Relaxed structures: SrSb2O6

One point defect at a time was put into SrSb2O6: O interstitial; Sr interstitial. The perfect cell has 27 atoms. Its lattice was held, and the atoms relaxed.

A neutral O interstitial in SrSb2O6 (P-31m), 27-atom cell, relaxed in PBE (Quantum ESPRESSO):
28
Lattice="-2.6834 4.6478 5.4568 -2.6834 -4.6478 5.4568 5.3668 0 5.4568" pbc="T T T"
O -1.668 2.777 3.782
O 0.283 -2.066 4.293
O 1.549 -1.327 4.289
Sr -0.133 0.119 5.47
O 1.613 -2.903 6.923
O -3.36 -0.094 6.937
O 1.666 2.807 6.936
O -1.052 -1.797 6.965
O 1.987 -0.043 6.966
O -1.097 1.79 7.241
Sb -0.013 -3.123 8.089
Sb -2.701 -1.652 8.087
Sb 2.615 -1.606 8.089
Sb 2.685 1.458 8.087
Sb -2.846 1.415 8.156
Sb 0.101 3.117 8.155
O 0.87 -4.605 9.14
O 3.457 -3.112 9.141
O -1.681 -2.976 9.224
O 0.931 -1.723 9.195
O -2.107 -0.117 9.246
O 3.322 -0.087 9.225
O 1.059 1.712 9.247
Sr -0.058 -0.011 10.816
Sr 2.687 4.531 10.865
O 1.662 -2.99 12.414
O -3.355 -0.06 12.467
O 1.636 2.822 12.47

A neutral Sr interstitial in SrSb2O6 (P-31m), 27-atom cell, relaxed in PBE (Quantum ESPRESSO):
{"group": "R3", "cell": {"a": 9.296, "c": 16.37}, "sites": [["O", "9b", 0.0597, 0.84, 0.2479], ["O", "9b", 0.081, 0.8812, 0.8974], ["O", "9b", 0.0896, 0.8797, 0.5645], ["O", "9b", 0.1869, 0.7661, 0.7555], ["O", "9b", 0.2089, 0.1244, 0.4294], ["O", "9b", 0.2119, 0.1164, 0.7616], ["Sb", "3a", 0, 0, 0.1898], ["Sb", "3a", 0, 0, 0.4974], ["Sb", "3a", 0, 0, 0.8212], ["Sb", "9b", 0.0057, 0.6692, 0.496], ["Sr", "3a", 0, 0, 0.0112], ["Sr", "9b", 0.0234, 0.3338, 0.3293]]}
